Relaxed structures from a DFT study of interstitial N in GeAsSe (Pnna)

They can include metastable forms and reference structures, such as a clean host or a free molecule. Learned potentials proposed many of the starting structures, and made any amorphous part.

A periodic cell (As32Ge32NSe32, charge -3), relaxed in r2SCAN+rVV10:
97
Lattice="10.1717 10.1885 0 10.1717 -10.1885 0 10.1717 0 -11.9088" pbc="T T T"
Se 25.89 -1.616 -10.661
Se 20.732 -1.631 -10.606
Se 15.617 -1.486 -10.582
Se 17.619 1.537 -10.643
Se 22.531 1.58 -10.613
Se 27.44 1.622 -10.638
As 15.194 4.043 -10.62
As 23.524 -4.49 -10.534
Se 12.156 1.631 -10.493
As 14.849 -5.906 -10.359
As 19.825 -5.869 -10.43
As 18.127 -4.118 -10.376
Se 10.579 -1.482 -10.397
As 20.055 4.237 -10.363
As 18.321 5.992 -10.373
As 13.129 -4.125 -10.312
Ge 24.427 -2.641 -9.106
Ge 21.666 -0.046 -9.132
Ge 26.732 -0.031 -9.137
Ge 16.529 0.12 -9.093
N 12.788 4.706 -9.081
Ge 18.877 -7.733 -9.003
Ge 18.967 2.545 -8.962
Ge 23.963 2.55 -8.965
Ge 13.534 2.934 -9.014
Ge 19.293 -2.535 -8.928
Ge 14.203 -2.404 -8.89
Ge 16.602 5.036 -8.89
Ge 11.359 0.143 -8.817
Ge 19.319 7.633 -8.848
Ge 16.521 -5.038 -8.749
Ge 21.666 5.135 -8.718
Ge 21.226 -5.503 -8.419
As 23.364 -0.964 -7.599
As 25.04 0.842 -7.559
As 14.86 1.186 -7.605
As 18.217 -0.82 -7.504
As 20.022 0.867 -7.517
As 7.895 -1.008 -7.447
As 13.241 -0.662 -7.414
Se 15.569 6.531 -7.379
Se 17.398 -6.672 -7.33
Se 15.6 -3.436 -7.256
Se 17.541 3.514 -7.332
Se 22.574 3.506 -7.274
Se 10.56 -3.524 -7.185
Se 20.66 -3.519 -7.231
As 9.601 0.762 -7.15
Se 11.843 2.96 -6.977
As 10.61 -0.693 -4.785
Se 9.711 3.569 -4.663
Se 14.922 3.567 -4.663
Se 13.07 6.697 -4.663
Se 14.87 -6.656 -4.598
Se 8.081 -3.584 -4.594
Se 18.112 -3.483 -4.63
Se 12.956 -3.515 -4.525
As 7.15 0.924 -4.48
As 12.396 0.942 -4.472
Se 19.987 3.466 -4.547
As 5.498 -0.911 -4.439
As 15.58 -0.871 -4.367
As 20.714 -0.876 -4.43
As 22.485 0.844 -4.411
As 17.337 0.868 -4.415
Ge 14.008 5.14 -3.154
Ge 13.9 -5.092 -3.093
Ge 8.97 0.034 -3.072
Ge 11.239 2.615 -3.094
Ge 8.829 5.113 -3.124
Ge 8.984 -5.118 -2.999
Ge 6.656 -2.544 -3.003
Ge 16.696 -2.535 -2.969
Ge 6.115 2.56 -2.957
Ge 16.28 2.565 -2.975
Ge 11.639 7.646 -3.009
Ge 11.244 -7.709 -2.916
Ge 11.433 -2.476 -2.867
Ge 3.834 -0.04 -2.828
Ge 19.038 0.008 -2.826
Ge 13.901 -0.021 -2.745
As 12.298 4.255 -1.589
As 10.549 5.996 -1.571
As 5.513 -4.173 -1.549
As 15.605 -4.183 -1.529
Se 9.861 1.556 -1.471
As 7.185 4.25 -1.506
As 17.372 4.212 -1.509
As 12.352 -6.099 -1.445
Se 8.106 -1.502 -1.445
Se 9.788 -8.656 -1.279
As 10.627 -4.372 -1.313
Se 2.875 -1.597 -1.333
Se 18.157 -1.589 -1.334
Se 4.732 1.53 -1.305
Se 14.84 1.639 -1.325
Se 13.146 -1.654 -1.242

A periodic cell (As32Ge32NSe32, charge -1), relaxed in r2SCAN+rVV10:
97
Lattice="10.1717 10.1885 0 10.1717 -10.1885 0 10.1717 0 -11.9088" pbc="T T T"
Se 15.655 -1.573 -10.593
Se 20.717 -1.567 -10.609
Se 25.791 -1.612 -10.622
Se 12.368 1.538 -10.562
Se 17.485 1.601 -10.551
Se 22.535 1.585 -10.619
Se 27.642 1.596 -10.571
Se 20.737 8.579 -10.562
As 19.953 -5.959 -10.505
As 14.902 -5.961 -10.387
As 13.152 -4.212 -10.373
As 18.219 -4.205 -10.394
As 23.381 -4.273 -10.336
As 14.93 4.161 -10.303
As 19.984 4.205 -10.34
As 18.223 5.935 -10.34
Ge 16.564 0 -9.078
Ge 21.641 0.001 -9.113
Ge 26.723 -0.015 -9.14
Ge 19.315 -2.541 -8.953
Ge 11.436 -0.016 -9.04
Ge 23.971 2.546 -8.976
Ge 18.907 -7.614 -8.888
Ge 24.417 -2.558 -8.922
Ge 14.241 -2.541 -8.933
Ge 13.77 2.513 -8.903
Ge 18.902 2.549 -8.886
Ge 19.309 7.616 -8.918
Ge 16.573 -5.102 -8.769
Ge 21.615 -5.13 -8.835
Ge 21.661 5.099 -8.758
Ge 16.577 5.07 -8.701
As 8.002 -0.916 -7.51
As 13.149 -0.889 -7.472
As 18.244 -0.878 -7.483
As 23.312 -0.872 -7.511
As 14.886 0.864 -7.475
As 19.993 0.865 -7.482
As 25.056 0.877 -7.543
As 9.74 0.824 -7.446
Se 10.562 -3.518 -7.253
Se 15.663 -3.5 -7.284
Se 20.73 -3.54 -7.318
Se 12.317 3.481 -7.289
Se 22.584 3.502 -7.291
Se 17.38 -6.707 -7.248
Se 17.528 3.518 -7.2
Se 15.657 6.693 -7.25
Se 7.925 -3.429 -4.777
Se 13.018 -3.674 -4.703
Se 9.825 3.537 -4.702
Se 14.862 -6.71 -4.608
Se 18.179 -3.486 -4.648
As 10.547 -0.777 -4.594
Se 14.958 3.519 -4.632
Se 20.13 3.63 -4.566
Se 13.097 6.69 -4.64
As 5.439 -0.839 -4.468
As 7.202 0.897 -4.5
As 12.382 0.903 -4.459
As 15.646 -0.849 -4.367
As 20.768 -0.836 -4.35
As 17.411 0.871 -4.381
As 22.479 0.94 -4.311
Ge 9.01 -4.832 -3.233
Ge 11.496 -2.572 -3.219
Ge 8.914 5.099 -3.177
Ge 14.039 5.112 -3.153
Ge 13.955 -5.136 -3.084
Ge 11.254 2.572 -3.057
Ge 6.573 -2.478 -3.047
Ge 16.763 -2.533 -2.981
Ge 6.164 2.541 -3.001
Ge 11.695 7.65 -2.966
Ge 8.898 0.034 -2.92
Ge 16.383 2.59 -2.945
Ge 11.242 -7.587 -2.826
Ge 3.844 0.017 -2.784
Ge 13.929 -0.043 -2.753
Ge 19.08 0.018 -2.762
N 10.31 -3.775 -2.406
As 7.385 -5.828 -1.572
As 5.555 -4.16 -1.58
As 15.667 -4.208 -1.568
As 7.244 4.228 -1.569
As 12.339 4.22 -1.583
As 10.589 5.964 -1.568
As 12.593 -6.19 -1.36
Se 12.893 -1.814 -1.414
Se 7.924 -1.463 -1.383
Se 9.819 1.612 -1.411
Se 2.947 -1.596 -1.307
Se 18.174 -1.597 -1.3
Se 4.908 1.482 -1.279
Se 14.901 1.617 -1.315
Se 9.749 -8.56 -1.246
As 11.126 -4.281 -0.782

A periodic cell (As32Ge32NSe32, charge +1), relaxed in r2SCAN+rVV10:
97
Lattice="10.1717 10.1885 0 10.1717 -10.1885 0 10.1717 0 -11.9088" pbc="T T T"
Se 27.554 1.636 -10.718
Se 20.752 8.596 -10.655
Se 15.645 -1.557 -10.561
Se 25.816 -1.567 -10.623
Se 20.682 -1.497 -10.589
Se 12.412 1.583 -10.605
Se 22.52 1.619 -10.605
Se 17.441 1.634 -10.534
As 14.869 -5.936 -10.4
As 19.951 -5.729 -10.437
As 13.132 -4.178 -10.379
As 18.151 -4.032 -10.434
As 19.962 4.225 -10.361
As 18.214 5.968 -10.366
As 23.431 -4.214 -10.299
As 14.951 4.194 -10.274
Ge 26.712 0.06 -9.165
Ge 18.898 -7.65 -9.136
Ge 11.495 -0.022 -9.147
Ge 16.536 0.039 -9.055
Ge 21.633 0.052 -9.087
Ge 23.941 2.597 -8.962
Ge 19.32 7.675 -8.989
Ge 14.225 -2.533 -8.914
Ge 24.461 -2.481 -8.896
Ge 19.284 -2.448 -8.929
Ge 13.758 2.554 -8.895
Ge 18.879 2.591 -8.889
Ge 16.543 -5.03 -8.826
Ge 21.674 -4.997 -8.766
Ge 21.631 5.133 -8.778
Ge 16.601 5.126 -8.687
As 8.066 -0.806 -7.585
As 9.808 0.933 -7.619
As 13.119 -0.869 -7.484
As 18.22 -0.81 -7.451
As 23.332 -0.806 -7.492
As 14.852 0.894 -7.458
As 19.979 0.926 -7.469
As 25.069 0.947 -7.542
Se 17.654 -6.567 -7.421
Se 10.547 -3.453 -7.297
Se 15.637 -3.509 -7.263
Se 20.704 -3.444 -7.288
Se 12.258 3.513 -7.301
Se 22.545 3.549 -7.285
Se 17.524 3.561 -7.189
Se 15.697 6.758 -7.233
Se 7.967 -3.466 -4.681
Se 13.029 6.624 -4.669
Se 14.785 -6.721 -4.603
Se 12.82 -3.715 -4.588
Se 18.145 -3.565 -4.649
Se 9.786 3.454 -4.647
Se 14.88 3.456 -4.634
Se 20.094 3.604 -4.552
As 5.43 -0.876 -4.482
As 7.174 0.886 -4.497
As 10.401 -0.879 -4.45
As 15.591 -0.945 -4.377
As 20.728 -0.89 -4.378
As 12.231 0.78 -4.386
As 17.335 0.806 -4.386
As 22.446 0.879 -4.352
Ge 8.929 -4.954 -3.153
Ge 13.962 5.062 -3.167
Ge 13.911 -5.157 -3.058
Ge 8.882 5.045 -3.149
Ge 11.349 -2.641 -3.045
Ge 16.736 -2.608 -2.99
Ge 6.524 -2.515 -3.022
Ge 6.105 2.516 -3.012
Ge 11.188 2.505 -2.967
Ge 16.279 2.509 -2.952
Ge 11.651 7.597 -2.985
Ge 11.201 -7.677 -2.86
Ge 13.881 -0.129 -2.776
Ge 3.814 -0.037 -2.817
Ge 8.777 0.044 -2.819
Ge 19.035 -0.043 -2.791
N 10.216 -3.929 -2.189
As 7.183 4.185 -1.56
As 12.3 4.187 -1.552
As 10.551 5.934 -1.551
As 15.638 5.988 -1.588
As 7.252 -5.916 -1.549
As 15.626 -4.235 -1.541
Se 9.718 -8.627 -1.272
As 12.603 -6.37 -1.334
Se 2.928 -1.652 -1.342
Se 12.804 -1.75 -1.335
Se 18.136 -1.647 -1.319
Se 7.809 -1.478 -1.317
Se 4.858 1.438 -1.302
Se 14.8 1.525 -1.315
Se 9.73 1.599 -1.317
As 11.106 -4.499 -0.658

A periodic cell (As32Ge32NSe32, charge +3), relaxed in r2SCAN+rVV10:
97
Lattice="10.1717 10.1885 0 10.1717 -10.1885 0 10.1717 0 -11.9088" pbc="T T T"
Se 20.502 8.73 -10.834
Se 20.661 -1.6 -10.558
Se 25.806 -1.62 -10.57
Se 22.514 1.57 -10.564
Se 27.588 1.572 -10.563
Se 15.446 -1.343 -10.466
Se 12.621 1.37 -10.549
Se 17.374 1.658 -10.455
As 23.437 5.845 -10.537
As 14.975 -6.113 -10.367
As 19.97 4.197 -10.368
As 18.204 5.938 -10.372
As 19.981 -6.011 -10.309
As 18.237 -4.263 -10.326
As 23.352 -4.32 -10.288
As 14.975 4.162 -10.294
Ge 11.324 -0.074 -9.211
Ge 21.609 -0.03 -9.079
Ge 26.677 -0.014 -9.07
Ge 19.231 7.75 -9.112
Ge 14.184 -2.698 -8.987
Ge 18.829 -7.657 -8.905
Ge 19.277 -2.562 -8.878
Ge 24.399 -2.578 -8.898
Ge 16.441 0.143 -8.92
Ge 13.917 2.448 -8.884
Ge 23.945 2.503 -8.908
Ge 18.9 2.58 -8.85
Ge 21.76 5.068 -8.926
Ge 21.664 -5.168 -8.695
Ge 16.561 -5.143 -8.737
Ge 16.595 5.119 -8.677
N 14.995 1.09 -7.936
As 12.552 -1.501 -7.596
Se 10.824 -3.252 -7.489
As 8.047 -0.894 -7.5
As 23.275 -0.911 -7.479
As 25.013 0.844 -7.458
As 9.798 0.865 -7.529
As 19.962 0.876 -7.456
As 18.167 -0.837 -7.379
Se 15.611 -3.525 -7.287
Se 22.557 3.587 -7.286
Se 17.456 -6.699 -7.219
Se 20.758 -3.521 -7.23
Se 12.438 3.336 -7.23
Se 17.646 3.666 -7.156
Se 15.669 6.72 -7.221
As 14.65 1.078 -6.169
Se 14.879 -6.723 -4.681
Se 18.223 -3.508 -4.743
Se 9.801 3.465 -4.711
Se 15.121 3.672 -4.68
Se 13.089 6.677 -4.658
Se 8.066 -3.479 -4.597
Se 13.102 -3.507 -4.609
Se 19.999 3.51 -4.603
As 10.528 -0.965 -4.367
As 5.48 -0.9 -4.415
As 20.765 -0.886 -4.424
As 15.678 -0.747 -4.396
As 7.237 0.836 -4.436
As 22.496 0.879 -4.4
As 17.447 0.974 -4.421
As 12.261 0.784 -4.331
Ge 13.979 -5.156 -3.165
Ge 8.916 5.082 -3.225
Ge 8.945 -5.079 -3.102
Ge 16.754 -2.651 -3.104
Ge 13.977 5.113 -3.146
Ge 6.595 -2.533 -2.97
Ge 6.143 2.525 -3.027
Ge 11.178 2.566 -3.005
Ge 11.689 7.64 -2.988
Ge 11.236 -7.654 -2.947
Ge 11.704 -2.573 -2.926
Ge 16.378 2.609 -2.933
Ge 3.831 -0.003 -2.806
Ge 8.866 -0.017 -2.783
Ge 19.117 0.007 -2.827
Ge 13.979 0.024 -2.739
As 15.668 -4.249 -1.6
As 7.248 4.208 -1.614
As 12.297 4.209 -1.567
As 10.557 5.966 -1.6
As 15.653 5.993 -1.554
As 12.346 -5.998 -1.513
As 7.266 -5.923 -1.486
As 10.614 -4.233 -1.492
Se 17.944 -1.48 -1.419
Se 9.797 -8.611 -1.295
Se 2.904 -1.582 -1.315
Se 7.954 -1.571 -1.269
Se 13.135 -1.599 -1.277
Se 4.765 1.585 -1.327
Se 9.815 1.585 -1.325
Se 14.855 1.699 -1.339

A periodic cell (As32Ge32NSe32, atomic moments summing to 0.6 μB), relaxed in r2SCAN+rVV10:
97
Lattice="10.1717 10.1885 0 10.1717 -10.1885 0 10.1717 0 -11.9088" pbc="T T T"
As 23.696 -4.445 -11.077
Se 15.685 -1.629 -10.599
Se 20.651 -1.524 -10.57
Se 17.623 1.449 -10.644
Se 12.312 1.609 -10.619
Se 22.538 1.587 -10.566
Se 27.629 1.557 -10.611
Se 20.738 8.565 -10.609
Se 25.61 -1.732 -10.512
As 15.138 3.949 -10.515
As 14.897 -5.977 -10.357
As 13.148 -4.232 -10.367
As 19.963 4.213 -10.368
As 18.218 5.968 -10.385
As 20.118 -5.856 -10.3
As 18.285 -4.193 -10.328
N 23.045 -3.826 -9.45
Ge 26.669 -0.057 -9.135
Ge 11.464 -0.016 -9.129
Ge 16.562 0 -9.124
Ge 21.6 0.023 -9.068
Ge 18.918 -7.629 -8.965
Ge 13.782 2.576 -9.021
Ge 14.244 -2.553 -8.942
Ge 19.291 -2.487 -8.875
Ge 18.868 2.542 -8.939
Ge 23.96 2.557 -8.919
Ge 19.312 7.627 -8.945
Ge 16.575 -5.082 -8.767
Ge 16.513 5.085 -8.831
Ge 21.633 5.098 -8.768
Ge 24.222 -2.561 -8.71
Ge 21.713 -4.854 -8.6
As 14.873 0.918 -7.567
As 8.033 -0.885 -7.534
As 13.156 -0.854 -7.533
As 18.183 -0.825 -7.453
As 9.788 0.855 -7.532
As 19.947 0.913 -7.461
As 25.067 0.889 -7.499
As 23.242 -0.776 -7.386
Se 17.493 -6.684 -7.301
Se 10.56 -3.494 -7.276
Se 15.655 -3.498 -7.268
Se 17.408 3.5 -7.324
Se 22.554 3.53 -7.264
Se 12.506 3.615 -7.28
Se 15.592 6.584 -7.22
Se 20.658 -3.379 -7.118
Se 14.897 -6.723 -4.69
Se 13.088 -3.497 -4.684
Se 9.842 3.529 -4.7
Se 19.93 3.491 -4.68
Se 7.988 -3.506 -4.65
Se 18.177 -3.474 -4.649
Se 14.904 3.497 -4.631
Se 13.08 6.69 -4.636
As 5.472 -0.885 -4.406
As 10.574 -0.868 -4.435
As 15.644 -0.859 -4.41
As 20.705 -0.887 -4.37
As 7.231 0.849 -4.436
As 22.456 0.85 -4.4
As 12.323 0.883 -4.45
As 17.393 0.884 -4.385
Ge 8.895 -5.097 -3.166
Ge 13.993 -5.11 -3.221
Ge 8.918 5.098 -3.194
Ge 13.994 5.097 -3.153
Ge 11.183 -7.647 -3.023
Ge 6.588 -2.543 -2.983
Ge 11.673 -2.545 -3.017
Ge 16.757 -2.526 -2.994
Ge 6.142 2.53 -3.014
Ge 11.236 2.565 -3.025
Ge 16.305 2.558 -2.951
Ge 11.669 7.643 -2.965
Ge 3.807 0.004 -2.8
Ge 8.91 0.002 -2.826
Ge 13.974 0.024 -2.814
Ge 19.048 0.009 -2.764
As 12.308 -5.974 -1.622
As 10.58 -4.215 -1.583
As 15.675 -4.243 -1.624
As 7.249 4.209 -1.601
As 12.315 4.223 -1.561
As 10.566 5.965 -1.564
As 15.657 5.985 -1.552
As 17.405 4.242 -1.534
Se 9.824 1.613 -1.358
Se 9.787 -8.555 -1.312
Se 2.914 -1.592 -1.306
Se 8.003 -1.579 -1.328
Se 13.061 -1.578 -1.344
Se 18.118 -1.578 -1.283
Se 4.732 1.604 -1.328
Se 14.87 1.607 -1.302

A periodic cell (As32Ge32NSe32, charge +2, atomic moments summing to 0.6 μB), relaxed in r2SCAN+rVV10:
97
Lattice="10.1717 10.1885 0 10.1717 -10.1885 0 10.1717 0 -11.9088" pbc="T T T"
Se 27.566 1.596 -10.749
Se 20.75 8.574 -10.651
Se 15.638 -1.554 -10.556
Se 25.8 -1.613 -10.638
Se 20.675 -1.539 -10.574
Se 12.411 1.574 -10.59
Se 22.517 1.596 -10.597
Se 17.406 1.634 -10.519
As 14.861 -5.95 -10.411
As 19.945 -5.727 -10.421
As 13.122 -4.193 -10.381
As 18.141 -4.029 -10.431
As 19.961 4.201 -10.36
As 18.204 5.939 -10.367
As 23.414 -4.246 -10.259
As 14.94 4.17 -10.246
Ge 18.891 -7.681 -9.158
Ge 26.711 0.025 -9.198
Ge 11.488 -0.046 -9.144
Ge 21.637 0.024 -9.083
Ge 16.518 0.033 -9.034
Ge 23.94 2.584 -8.965
Ge 19.309 7.649 -8.995
Ge 14.222 -2.554 -8.913
Ge 19.271 -2.465 -8.901
Ge 24.462 -2.501 -8.888
Ge 13.746 2.535 -8.865
Ge 18.872 2.574 -8.885
Ge 16.529 -5.045 -8.837
Ge 21.625 5.115 -8.778
Ge 21.657 -5.014 -8.724
Ge 16.603 5.106 -8.674
As 8.053 -0.827 -7.6
As 9.794 0.912 -7.625
As 25.086 0.93 -7.566
As 13.102 -0.906 -7.477
As 23.344 -0.819 -7.49
As 19.977 0.905 -7.473
Se 17.668 -6.576 -7.444
As 18.206 -0.821 -7.434
As 14.826 0.867 -7.433
Se 10.521 -3.482 -7.298
Se 15.64 -3.529 -7.26
Se 12.241 3.489 -7.275
Se 22.546 3.534 -7.289
Se 20.681 -3.465 -7.249
Se 17.535 3.552 -7.175
Se 15.68 6.728 -7.219
Se 14.904 -6.639 -4.706
Se 12.816 -3.713 -4.597
Se 7.976 -3.461 -4.631
Se 18.149 -3.542 -4.631
Se 9.776 3.455 -4.624
Se 14.884 3.461 -4.619
Se 20.111 3.652 -4.553
Se 13.053 6.649 -4.638
As 5.442 -0.888 -4.454
As 7.183 0.878 -4.452
As 10.411 -0.907 -4.416
As 15.601 -0.945 -4.361
As 20.687 -0.939 -4.385
As 12.233 0.763 -4.356
As 17.335 0.813 -4.367
As 22.399 0.831 -4.437
Ge 14.005 -5.132 -3.129
Ge 8.919 -4.964 -3.103
Ge 6.136 2.586 -3.055
Ge 8.893 5.064 -3.137
Ge 13.968 5.061 -3.15
Ge 11.396 -2.651 -3.003
Ge 16.755 -2.587 -2.959
Ge 6.525 -2.519 -2.971
Ge 11.191 2.504 -2.958
Ge 11.648 7.593 -2.964
Ge 11.21 -7.717 -2.926
Ge 3.751 -0.042 -2.878
Ge 16.272 2.507 -2.933
Ge 13.894 -0.136 -2.754
Ge 8.802 0.039 -2.786
Ge 19.033 -0.043 -2.781
N 10.298 -4.008 -2.145
As 15.631 5.981 -1.553
As 12.707 -6.435 -1.451
As 7.243 -5.928 -1.509
As 15.64 -4.226 -1.528
As 7.205 4.195 -1.539
As 12.304 4.184 -1.544
As 10.557 5.93 -1.529
Se 4.634 1.628 -1.4
Se 9.754 -8.616 -1.291
Se 12.845 -1.764 -1.3
Se 2.899 -1.594 -1.328
Se 18.151 -1.632 -1.287
Se 7.834 -1.482 -1.281
Se 14.797 1.522 -1.297
Se 9.738 1.607 -1.297
As 11.144 -4.555 -0.61

A periodic cell (As32Ge32NSe32, charge -3), relaxed in r2SCAN+rVV10:
97
Lattice="10.1717 10.1885 0 10.1717 -10.1885 0 10.1717 0 -11.9088" pbc="T T T"
As 23.658 -4.428 -11.106
As 20.149 -5.676 -10.574
Se 15.625 -1.551 -10.593
Se 20.65 -1.458 -10.618
Se 17.582 1.477 -10.625
Se 27.565 1.514 -10.608
Se 22.571 1.587 -10.576
As 18.247 -4.106 -10.459
Se 25.588 -1.801 -10.521
Se 12.189 1.503 -10.535
As 15.006 3.958 -10.514
Se 20.668 8.55 -10.483
As 14.905 -5.971 -10.374
As 13.142 -4.229 -10.356
As 19.952 4.215 -10.342
As 18.172 5.941 -10.339
N 23.032 -3.736 -9.475
Ge 26.669 -0.104 -9.158
Ge 21.62 0.029 -9.078
Ge 16.502 0.05 -9.083
Ge 19.07 -7.669 -9.029
Ge 19.243 -2.437 -8.965
Ge 13.679 2.563 -9.018
Ge 14.243 -2.553 -8.927
Ge 11.357 -0.054 -8.931
Ge 18.862 2.541 -8.931
Ge 24.004 2.553 -8.932
Ge 16.65 -5.094 -8.833
Ge 21.65 -4.778 -8.791
Ge 16.426 5.024 -8.838
Ge 19.243 7.567 -8.847
Ge 24.226 -2.549 -8.708
Ge 21.634 5.092 -8.748
As 7.925 -0.971 -7.46
As 13.152 -0.908 -7.461
As 18.174 -0.807 -7.474
As 14.795 0.929 -7.52
As 19.955 0.916 -7.471
As 25.098 0.895 -7.509
Se 17.474 -6.717 -7.372
As 23.255 -0.756 -7.385
Se 12.335 3.669 -7.378
Se 15.705 -3.513 -7.321
As 9.661 0.738 -7.306
Se 17.385 3.465 -7.316
Se 22.572 3.502 -7.277
Se 10.547 -3.553 -7.213
Se 20.561 -3.383 -7.217
Se 15.566 6.542 -7.207
Se 9.795 3.557 -4.756
Se 13.143 -3.527 -4.658
Se 18.164 -3.46 -4.679
As 10.648 -0.779 -4.709
Se 14.87 -6.747 -4.634
As 12.361 0.963 -4.579
Se 19.92 3.485 -4.569
Se 14.911 3.558 -4.642
Se 13.049 6.716 -4.639
Se 8.103 -3.586 -4.541
As 15.625 -0.839 -4.477
As 7.189 0.838 -4.498
As 5.485 -0.947 -4.415
As 20.68 -0.893 -4.363
As 22.454 0.823 -4.379
As 17.379 0.906 -4.407
Ge 13.948 -5.133 -3.152
Ge 8.871 5.096 -3.224
Ge 11.513 -2.587 -3.059
Ge 11.246 2.596 -3.128
Ge 14.003 5.144 -3.147
Ge 11.21 -7.689 -2.959
Ge 6.655 -2.56 -2.97
Ge 16.684 -2.537 -3.049
Ge 8.988 -0.018 -3.031
Ge 6.142 2.493 -3.009
Ge 16.29 2.572 -2.961
Ge 11.634 7.643 -2.962
Ge 8.998 -5.12 -2.944
Ge 13.917 0.021 -2.898
Ge 3.819 -0.047 -2.808
Ge 19.009 0.008 -2.77
As 15.667 -4.227 -1.595
As 7.228 4.203 -1.61
As 12.299 4.226 -1.602
As 10.531 5.953 -1.592
As 12.382 -6.112 -1.497
As 5.499 -4.182 -1.528
Se 9.847 1.577 -1.491
As 17.365 4.212 -1.472
Se 13.054 -1.575 -1.43
Se 8.102 -1.528 -1.399
Se 14.841 1.587 -1.361
Se 9.765 -8.606 -1.279
As 10.702 -4.344 -1.293
Se 2.892 -1.62 -1.301
Se 18.048 -1.585 -1.325
Se 4.773 1.51 -1.31

A periodic cell (As16Ge16NSe16, charge -1), relaxed in r2SCAN+rVV10:
49
Lattice="10.1717 0 0 0 10.1885 0 0 0 11.9088" pbc="T T T"
As 3.142 5.397 0.876
Se 7.407 1.428 1.307
Se 5.285 8.481 1.34
Se 0.334 8.657 1.314
Se 2.097 1.647 1.412
As 4.953 3.899 1.437
As 8.136 5.929 1.532
As 9.983 4.284 1.634
N 2.712 6.349 2.443
Ge 6.299 10.113 2.788
Ge 1.258 10.179 2.865
Ge 3.652 2.548 2.992
Ge 8.741 2.537 2.973
Ge 6.365 5.076 3.037
Ge 9.119 7.657 2.962
Ge 3.885 7.619 3.108
Ge 1.409 5.33 3.299
As 4.685 0.84 4.443
As 9.714 0.83 4.444
As 7.954 9.255 4.408
As 2.888 9.328 4.513
Se 7.287 3.527 4.579
Se 5.441 6.602 4.627
Se 2.349 3.649 4.685
Se 0.286 6.813 4.753
Se 9.721 3.513 7.178
Se 2.915 6.694 7.211
Se 4.756 3.491 7.294
Se 7.971 6.689 7.264
As 2.121 0.865 7.471
As 7.225 0.931 7.536
As 0.362 9.3 7.489
As 5.484 9.361 7.465
Ge 3.818 5.116 8.731
Ge 8.854 5.078 8.738
Ge 0.998 2.563 8.814
Ge 1.494 7.63 8.886
Ge 6.542 7.663 8.9
Ge 6.119 2.558 9.017
Ge 3.793 0.014 9.087
Ge 8.887 0.005 9.116
As 2.11 4.189 10.262
As 0.397 5.944 10.299
As 7.182 4.286 10.407
As 5.442 6.029 10.378
Se 4.669 1.581 10.636
Se 9.805 1.646 10.552
Se 2.901 8.579 10.555
Se 7.954 8.608 10.589

A periodic cell (As16Ge16NSe16, charge +1), relaxed in r2SCAN+rVV10:
49
Lattice="10.1717 0 0 0 10.1885 0 0 0 11.9088" pbc="T T T"
Se 2.176 1.6 1.343
Se 0.424 8.573 1.321
Se 7.304 1.612 1.361
Se 5.559 8.629 1.387
As 3.018 5.953 1.545
As 8.059 5.955 1.542
As 4.728 4.192 1.583
As 9.819 4.238 1.583
Ge 1.296 10.177 2.822
Ge 6.391 0.059 2.879
Ge 3.598 2.546 3.002
Ge 8.735 2.565 3.012
Ge 4.094 7.639 2.977
Ge 9.143 7.645 2.97
Ge 1.316 5.131 3.168
Ge 6.397 5.09 3.167
As 9.827 0.893 4.443
As 2.975 9.295 4.404
As 8.076 9.322 4.424
As 4.686 0.899 4.453
Se 2.213 3.544 4.666
Se 7.332 3.536 4.67
Se 0.362 6.692 4.659
Se 5.475 6.669 4.653
Se 4.664 3.202 7.227
Se 2.961 6.476 7.155
Se 9.67 3.495 7.308
Se 7.715 6.578 7.365
As 5.593 9.422 7.353
As 2.114 0.881 7.456
As 7.362 0.975 7.485
As 0.421 9.237 7.473
Ge 3.717 4.79 8.646
Ge 1.48 7.418 8.744
Ge 0.975 2.54 8.923
Ge 8.674 5.016 8.858
Ge 3.849 10.154 8.941
Ge 6.073 2.391 8.991
Ge 6.55 7.903 8.972
Ge 8.981 -0.001 9.092
N 5.146 5.22 9.791
As 0.307 5.946 10.334
As 2.041 4.2 10.361
As 6.727 4.313 10.366
Se 3.1 8.309 10.406
Se 4.664 1.399 10.626
Se 9.833 1.565 10.626
Se 8.055 8.689 10.617
As 5.139 6.833 10.695

A periodic cell (As16Ge16NSe16, charge +3), relaxed in r2SCAN+rVV10:
49
Lattice="10.1717 0 0 0 10.1885 0 0 0 11.9088" pbc="T T T"
Se 5.38 8.479 1.288
Se 2.136 1.442 1.423
Se 7.205 1.527 1.355
Se 0.137 8.572 1.356
As 4.629 4.08 1.624
As 2.881 5.798 1.585
As 7.976 5.787 1.605
As 9.728 4.076 1.662
Ge 6.24 10.096 2.743
Ge 1.131 10.072 2.894
Ge 3.965 7.506 2.955
Ge 9.046 7.451 3.023
Ge 8.586 2.439 3.081
Ge 3.449 2.497 3.084
Ge 1.2 5.011 3.238
Ge 6.275 4.979 3.227
As 4.486 0.632 4.353
As 7.87 9.205 4.383
As 9.649 0.77 4.532
As 2.761 9.05 4.451
Se 7.166 3.394 4.734
Se 0.332 6.646 4.716
Se 5.368 6.617 4.665
Se 2.091 3.457 4.772
As 6.152 10.169 6.465
Se 2.751 6.551 7.127
Se 7.96 6.795 7.211
Se 4.773 3.522 7.287
As 2.256 0.916 7.436
Se 9.646 3.406 7.52
As 0.465 9.351 7.462
As 7.93 1.633 7.705
N 5.477 9.269 7.893
Ge 3.768 5.139 8.697
Ge 1.546 7.653 8.847
Ge 6.482 7.836 8.787
Ge 8.791 5.289 8.89
Ge 4.011 10.115 8.91
Ge 6.188 2.787 9.046
Ge 1.225 2.499 9.123
Ge 9.15 0.068 9.225
As 5.327 6.225 10.27
As 2.158 4.349 10.416
As 0.404 6.09 10.38
Se 3.099 8.568 10.418
Se 4.91 1.438 10.511
As 7.095 4.524 10.5
Se 7.817 8.803 10.513
Se 10.097 1.493 10.822
